W3ZrS6Te2 (Imm2)

W3ZrS6Te2 was derived from W3VS6Te2 (Imm2; itself made from WS2 by substitution) by replacing V by Zr.

Method
The geometry is from r2SCAN+D3(BJ) (our DFT code, 500 eV cutoff) under symmetry constraints. Values from the hybrid HSE06+D3(BJ) (our DFT code) and rVV10 (our DFT code) follow a separate relaxation.

Computing times, on virtual CPUs of a shared AMD EPYC server
Method | k-points | One run
r2SCAN+D3(BJ) (our DFT code) | 10×10×10 | 2.4 min on 4 CPUs
r2SCAN+D3(BJ) (VASP) | 10×10×10 | not given
rVV10 (our DFT code) | 10×10×10 | 2.8 min on 2 CPUs
r2SCAN (our DFT code) | 10×10×10 | 3.3 min on 8 CPUs
HSE06+D3(BJ) (our DFT code) | 10×10×10 | 3 min on 16 CPUs
One run is the wall time to compute the 12-atom cell from scratch, at fixed geometry with those k-points, plus any analysis of its bands, orbitals and charges, which differs between methods.

The formation energy's elemental references include the S8 molecule. HSE06+D3(BJ) (our DFT code): In tests on layered crystals, this functional made a layer's own lattice about 1% too small, and put the layers about 3% too close. HSE06+D3(BJ) tends to make a metal's bands too wide and its moments too large, so a GGA is often nearer to measurement. The density of states is a broadened average over interpolated bands, and can be 20% or more from the value at the Fermi level itself.

Structure
The crystal is orthorhombic, Imm2 (No. 44), with a = 3.338 Å, b = 25.919 Å, c = 5.807 Å. Its sites are S 4d (0, 0.0580, 0.691), 4d (0, 0.1946, 0.325), 4d (0, 0.4374, 0.664); Zr 2a (0, 0, 0.326); Te 4d (0, 0.3244, 0.324); W 2b (0, 1/2, 0.354), 4d (0, 0.2501, 0.657).

Properties
Formation energy (eV/atom): r2SCAN+D3(BJ) gives −0.870, HSE06+D3(BJ) gives −0.878, rVV10 gives −0.765
Volume per atom (Å³): r2SCAN+D3(BJ) gives 20.93, HSE06+D3(BJ) gives 19.34, rVV10 gives 21.65
Density of states within 0.4 eV of E_F (states/eV per atom): r2SCAN+D3(BJ) gives 0.37, HSE06+D3(BJ) gives 0.23, rVV10 gives 0.44

It has no band gap in r2SCAN+D3(BJ). It has none in HSE06+D3(BJ) either.